Relaxed structures: Eu2H3Br

One point defect at a time was put into Eu2H3Br: Eu vacancy; He interstitial. The perfect cell has 24 atoms. Its lattice was held, and the atoms relaxed.

A neutral He interstitial in Eu2H3Br (P-3m1), 24-atom cell, spin-polarized, relaxed in PBEsol (VASP):
{"group": "P3m1", "cell": {"a": 7.933, "c": 6.886}, "sites": [["Br", "1c", "2/3", "1/3", 0.5089], ["Br", "3d", 0.1536, 0.3073, 0.5075], ["Eu", "1a", 0, 0, 0.8247], ["Eu", "1b", "1/3", "2/3", 0.2036], ["Eu", "3d", 0.3339, 0.167, 0.2002], ["Eu", "3d", 0.5009, 0.0019, 0.8171], ["H", "1a", 0, 0, 0.1584], ["H", "1b", "1/3", "2/3", 0.8745], ["H", "1c", "2/3", "1/3", 0.0069], ["H", "3d", 0.0008, 0.5004, 0.1559], ["H", "3d", 0.1653, 0.3307, 0.0106], ["H", "3d", 0.3346, 0.1673, 0.863], ["He", "1b", "1/3", "2/3", 0.5675]]}

A neutral He interstitial in Eu2H3Br (P-3m1), 24-atom cell, spin-polarized, relaxed in r2SCAN (VASP):
{"group": "P3m1", "cell": {"a": 8.103, "c": 7.068}, "sites": [["Br", "1c", "2/3", "1/3", 0.5095], ["Br", "3d", 0.1543, 0.3085, 0.5076], ["Eu", "1a", 0, 0, 0.8245], ["Eu", "1b", "1/3", "2/3", 0.2002], ["Eu", "3d", 0.3328, 0.1664, 0.1989], ["Eu", "3d", 0.501, 0.002, 0.8201], ["H", "1a", 0, 0, 0.1565], ["H", "1b", "1/3", "2/3", 0.8718], ["H", "1c", "2/3", "1/3", 0.0068], ["H", "3d", 0.0005, 0.5002, 0.1581], ["H", "3d", 0.1659, 0.3318, 0.0104], ["H", "3d", 0.3345, 0.1673, 0.8626], ["He", "1b", "1/3", "2/3", 0.5651]]}
